Relaxed structures: VCoSi

The amount of Ti in VCoSi was varied, by putting it in place of one V atom in cells of 24 and 12 atoms. In each cell the atoms and the lattice relaxed.

Ti substituting for V in VCoSi (F-43m), 12.5% Ti, relaxed in PBE (VASP):
{"group": "F-43m", "cell": {"a": 10.87}, "sites": [["Co", "16e", 0.1252, 0.1252, 0.6252], ["Co", "16e", 0.1275, 0.1275, 0.1275], ["Si", "4c", 0.25, 0.25, 0.25], ["Si", "4d", 0.25, 0.25, 0.75], ["Si", "24f", 0, 0, 0.2514], ["Ti", "4a", 0, 0, 0], ["V", "4b", 0, 0, 0.5], ["V", "24g", 0.0001, 0.25, 0.75]]}

Ti substituting for V in VCoSi (F-43m), 25% Ti, relaxed in PBE (VASP):
{"group": "P-43m", "cell": {"a": 5.454}, "sites": [["Co", "4e", 0.2447, 0.2447, 0.7553], ["Si", "1a", 0, 0, 0], ["Si", "3c", 0, 0.5, 0.5], ["Ti", "1b", 0.5, 0.5, 0.5], ["V", "3d", 0, 0, 0.5]]}
